Trigonal LiCoAlF6 from first principles

The starting structure is that of LiPdAlF6 (P-31c), with Pd replaced by Co.

VASP relaxed the atoms and the lattice in PBE+U, with PBE PAW potentials (Li_sv, F, Al, Co), a 520 eV cutoff, Gaussian smearing of 0.05 eV, U = 3.32 eV on Co d and 5×5×3 k-points along the computed cell's own vectors. r2SCAN was run once at that geometry, with no U, from the same starting spins. The spins are collinear and spin–orbit coupling is left out, so no moment has an orbital part. An atom's moment is the part within a sphere round it, so the atoms' moments needn't add up to the cell's. In a test, such moments on V to Ni lay typically 0.2 to 0.4 μB from measured ordered moments. In a test, a search of spin orders like the one below ended with antiparallel spins for three in four known antiferromagnets, and with parallel ones for seven in eight ferromagnets.

Computing times, on virtual CPUs of a shared server
Method | k-points | Work | Runs | Total CPU time
PBE+U (VASP) | 5×5×3 | 1 cell of 18 atoms, relaxed | 4 | 36 min
r2SCAN (VASP) | 5×5×3 | 1 cell of 18 atoms, fixed geometry | 1 | 31 min
A total includes any relaxation, mostly from another method's geometry, and further runs for band edges, spin states, other properties or references, whose cells and meshes can differ.

The PBE+U formation energy is against the pure elements, each relaxed by the same method but with no U on Co. It includes the fitted corrections of Wang et al. (2021) that the Materials Project uses: −0.462 eV for each F and −1.638 eV for each Co. In a test on known compounds, such values lay typically 0.05 eV per atom from measured enthalpies, and over 0.18 in one case of ten. It doesn't show whether the crystal is stable against other compounds.

The crystal is trigonal (P-31c). Its 18-atom cell in JSON:
{"lattice_angstrom": [[4.9561, 0.0, 0.0], [-2.478, 4.2921, 0.0], [0.0, 0.0, 8.8795]], "species": ["Li", "Li", "F", "F", "F", "F", "F", "F", "F", "F", "F", "F", "F", "F", "Al", "Al", "Co", "Co"], "fractional": [[0.3333, 0.6667, 0.25], [0.6667, 0.3333, 0.75], [0.3596, 0.3312, 0.1342], [0.6404, 0.9716, 0.6342], [0.0284, 0.6688, 0.6342], [0.3312, 0.3596, 0.6342], [0.6688, 0.6404, 0.3658], [0.6688, 0.0284, 0.1342], [0.9716, 0.6404, 0.1342], [0.9716, 0.3312, 0.3658], [0.3312, 0.9716, 0.8658], [0.3596, 0.0284, 0.3658], [0.6404, 0.6688, 0.8658], [0.0284, 0.3596, 0.8658], [0.6667, 0.3333, 0.25], [0.3333, 0.6667, 0.75], [0.0, 0.0, 0.0], [0.0, 0.0, 0.5]]}

Spin moments in μB, in the same order of atoms:
PBE+U: 0.00 0.00 0.02 −0.02 −0.02 −0.02 −0.02 0.02 0.02 −0.02 0.02 −0.02 0.02 0.02 0.00 0.00 2.82 −2.82
r2SCAN: 0.00 0.00 0.03 −0.03 −0.03 −0.03 −0.03 0.03 0.03 −0.03 0.03 −0.03 0.03 0.03 0.00 0.00 2.79 −2.79

Property | Method and value
Net spin moment of the 18-atom cell | PBE+U gives 0.00 μB, r2SCAN gives 0.00 μB
Formation energy | PBE+U gives −3.226 eV/atom
Volume | PBE+U gives 10.49 Å³ per atom

In PBE+U the state given has antiparallel spins that cancel, and a gap at the computed k-points. Its spins started with sizes of 4 μB on Co. The crystal was first relaxed from a start with parallel spins, and one other pattern of signs was then tried at that geometry. That lay 1 meV per atom of Co below the first state, so it was relaxed in its turn and is the one given. The first had parallel spins, with a net moment of 6.00 μB for this cell. So small a difference leaves the true order open. The relaxation kept the symmetry of the atoms and their starting spins. Any distortions of under 0.02 Å were then averaged out.